Relaxed structures: Y2CoMnCSi2

A uniaxial stress strained Y2CoMnCSi2 along [001]. Positive strain is tensile. Indices refer to the conventional cell of the ordered crystal (Cm). The atoms and the rest of the lattice relaxed, so that the only stress is the imposed one.

Y2CoMnCSi2 (Cm), relaxed in PBEsol (VASP):
{"group": "Cm", "cell": {"a": 10.487, "b": 3.9, "c": 6.69, "beta": 129.59}, "sites": [["C", "2a", 0.0566, 0.5, 0.2897], ["Co", "2a", 0.2633, 0.5, 0.3911], ["Mn", "2a", 0.3596, 0, 0.2004], ["Si", "2a", 0.219, 0.5, 0.0084], ["Si", "2a", 0.3992, 0, 0.5823], ["Y", "2a", 0.0005, 0, 0.001], ["Y", "2a", 0.1196, 0, 0.5862]]}

Y2CoMnCSi2 (Cm), -1% uniaxial strain along [001], relaxed in r2SCAN (VASP):
{"group": "Cm", "cell": {"a": 10.549, "b": 3.934, "c": 6.683, "beta": 129.19}, "sites": [["C", "2a", 0.0562, 0.5, 0.2899], ["Co", "2a", 0.2627, 0.5, 0.3922], ["Mn", "2a", 0.3599, 0, 0.199], ["Si", "2a", 0.2222, 0.5, 0.0132], ["Si", "2a", 0.396, 0, 0.5775], ["Y", "2a", 0.0024, 0, 0.0005], ["Y", "2a", 0.1185, 0, 0.5868]]}

Y2CoMnCSi2 (Cm), -1% uniaxial strain along [001], relaxed in PBEsol (VASP):
{"group": "Cm", "cell": {"a": 10.453, "b": 3.908, "c": 6.623, "beta": 129.16}, "sites": [["C", "2a", 0.0566, 0.5, 0.2897], ["Co", "2a", 0.2638, 0.5, 0.3929], ["Mn", "2a", 0.3591, 0, 0.1986], ["Si", "2a", 0.2194, 0.5, 0.0084], ["Si", "2a", 0.3989, 0, 0.5825], ["Y", "2a", 0.0008, 0, 0.0006], ["Y", "2a", 0.1194, 0, 0.5865]]}

Y2CoMnCSi2 (Cm), -2% uniaxial strain along [001], relaxed in r2SCAN (VASP):
{"group": "Cm", "cell": {"a": 10.514, "b": 3.941, "c": 6.616, "beta": 128.71}, "sites": [["C", "2a", 0.0562, 0.5, 0.29], ["Co", "2a", 0.263, 0.5, 0.3938], ["Mn", "2a", 0.3596, 0, 0.1974], ["Si", "2a", 0.2228, 0.5, 0.0134], ["Si", "2a", 0.3954, 0, 0.5775], ["Y", "2a", 0.0026, 0, 0], ["Y", "2a", 0.1183, 0, 0.5872]]}

Y2CoMnCSi2 (Cm), -2% uniaxial strain along [001], relaxed in PBEsol (VASP):
{"group": "Cm", "cell": {"a": 10.418, "b": 3.916, "c": 6.556, "beta": 128.68}, "sites": [["C", "2a", 0.0566, 0.5, 0.2898], ["Co", "2a", 0.2641, 0.5, 0.3945], ["Mn", "2a", 0.3587, 0, 0.1968], ["Si", "2a", 0.2199, 0.5, 0.0084], ["Si", "2a", 0.3983, 0, 0.5826], ["Y", "2a", 0.0011, 0, 0.0004], ["Y", "2a", 0.1191, 0, 0.5867]]}

Y2CoMnCSi2 (Cm), -3% uniaxial strain along [001], relaxed in r2SCAN (VASP):
{"group": "Cm", "cell": {"a": 10.478, "b": 3.948, "c": 6.548, "beta": 128.22}, "sites": [["C", "2a", 0.0562, 0.5, 0.29], ["Co", "2a", 0.2633, 0.5, 0.3953], ["Mn", "2a", 0.3592, 0, 0.1958], ["Si", "2a", 0.2234, 0.5, 0.0135], ["Si", "2a", 0.3948, 0, 0.5775], ["Y", "2a", 0.0028, 0, 0.9996], ["Y", "2a", 0.1181, 0, 0.5875]]}

Y2CoMnCSi2 (Cm), -3% uniaxial strain along [001], relaxed in PBEsol (VASP):
{"group": "Cm", "cell": {"a": 10.382, "b": 3.925, "c": 6.49, "beta": 128.22}, "sites": [["C", "2a", 0.0567, 0.5, 0.2899], ["Co", "2a", 0.2645, 0.5, 0.3962], ["Mn", "2a", 0.3583, 0, 0.195], ["Si", "2a", 0.2203, 0.5, 0.0083], ["Si", "2a", 0.398, 0, 0.5828], ["Y", "2a", 0.0014, 0, 0.0002], ["Y", "2a", 0.1188, 0, 0.587]]}

Y2CoMnCSi2 (Cm), -3% uniaxial strain along [001], other dimensions held, relaxed in r2SCAN (VASP):
{"group": "Cm", "cell": {"a": 10.454, "b": 3.928, "c": 6.548, "beta": 128.77}, "sites": [["C", "2a", 0.0562, 0.5, 0.8225], ["Co", "2a", 0.264, 0.5, 0.1326], ["Mn", "2a", 0.3586, 0, 0.5214], ["Si", "2a", 0.2212, 0.5, 0.4313], ["Si", "2a", 0.3968, 0, 0.214], ["Y", "2a", 0.0022, 0, 0.0047], ["Y", "2a", 0.1189, 0, 0.6502]]}

Y2CoMnCSi2 (Cm), -3% uniaxial strain along [001], other dimensions held, relaxed in PBEsol (VASP):
{"group": "Cm", "cell": {"a": 10.361, "b": 3.9, "c": 6.49, "beta": 128.73}, "sites": [["C", "2a", 0.0567, 0.5, 0.2897], ["Co", "2a", 0.2651, 0.5, 0.3961], ["Mn", "2a", 0.3578, 0, 0.1953], ["Si", "2a", 0.2186, 0.5, 0.0064], ["Si", "2a", 0.3995, 0, 0.5845], ["Y", "2a", 0.0007, 0, 0], ["Y", "2a", 0.1196, 0, 0.5871]]}
